Relaxed structures: Ti3VSi4

Biaxial strain was applied to Ti3VSi4 in the (010) plane. Positive strain is tensile. Indices refer to the conventional cell of the ordered crystal (Pmmm). The atoms and the rest of the lattice relaxed, so that the only stress is the imposed one.

Ti3VSi4 (Pmmm), relaxed in PBE (Quantum ESPRESSO):
{"group": "Pmmm", "cell": {"a": 3.534, "b": 4.259, "c": 7.559}, "sites": [["Si", "2q", 0, 0, 0.2539], ["Si", "2t", 0.5, 0.5, 0.2556], ["Ti", "1b", 0.5, 0, 0], ["Ti", "1d", 0.5, 0, 0.5], ["Ti", "1e", 0, 0.5, 0], ["V", "1g", 0, 0.5, 0.5]]}

Ti3VSi4 (Pmmm), -3% biaxial strain in the (010) plane, relaxed in PBE (Quantum ESPRESSO):
{"group": "Pmmm", "cell": {"a": 3.428, "b": 4.389, "c": 7.332}, "sites": [["Si", "2q", 0, 0, 0.2527], ["Si", "2t", 0.5, 0.5, 0.256], ["Ti", "1b", 0.5, 0, 0], ["Ti", "1d", 0.5, 0, 0.5], ["Ti", "1e", 0, 0.5, 0], ["V", "1g", 0, 0.5, 0.5]]}

Ti3VSi4 (Pmmm), -1.5% biaxial strain in the (010) plane, relaxed in PBE (Quantum ESPRESSO):
{"group": "Pmmm", "cell": {"a": 3.481, "b": 4.331, "c": 7.446}, "sites": [["Si", "2q", 0, 0, 0.2534], ["Si", "2t", 0.5, 0.5, 0.2559], ["Ti", "1b", 0.5, 0, 0], ["Ti", "1d", 0.5, 0, 0.5], ["Ti", "1e", 0, 0.5, 0], ["V", "1g", 0, 0.5, 0.5]]}

Ti3VSi4 (Pmmm), +1.5% biaxial strain in the (010) plane, relaxed in PBE (Quantum ESPRESSO):
{"group": "Pmmm", "cell": {"a": 3.587, "b": 4.177, "c": 7.672}, "sites": [["Si", "2q", 0, 0, 0.2541], ["Si", "2t", 0.5, 0.5, 0.2552], ["Ti", "1b", 0.5, 0, 0], ["Ti", "1d", 0.5, 0, 0.5], ["Ti", "1e", 0, 0.5, 0], ["V", "1g", 0, 0.5, 0.5]]}

Ti3VSi4 (Pmmm), +3% biaxial strain in the (010) plane, relaxed in PBE (Quantum ESPRESSO):
{"group": "Pmmm", "cell": {"a": 3.64, "b": 4.067, "c": 7.786}, "sites": [["Si", "2q", 0, 0, 0.2538], ["Si", "2t", 0.5, 0.5, 0.2545], ["Ti", "1b", 0.5, 0, 0], ["Ti", "1d", 0.5, 0, 0.5], ["Ti", "1e", 0, 0.5, 0], ["V", "1g", 0, 0.5, 0.5]]}

Ti3VSi4 (Pmmm), +3% biaxial strain in the (010) plane, other dimensions held, relaxed in PBE (Quantum ESPRESSO):
{"group": "Pmmm", "cell": {"a": 3.64, "b": 4.26, "c": 7.786}, "sites": [["Si", "2q", 0, 0, 0.2543], ["Si", "2t", 0.5, 0.5, 0.2556], ["Ti", "1b", 0.5, 0, 0], ["Ti", "1d", 0.5, 0, 0.5], ["Ti", "1e", 0, 0.5, 0], ["V", "1g", 0, 0.5, 0.5]]}
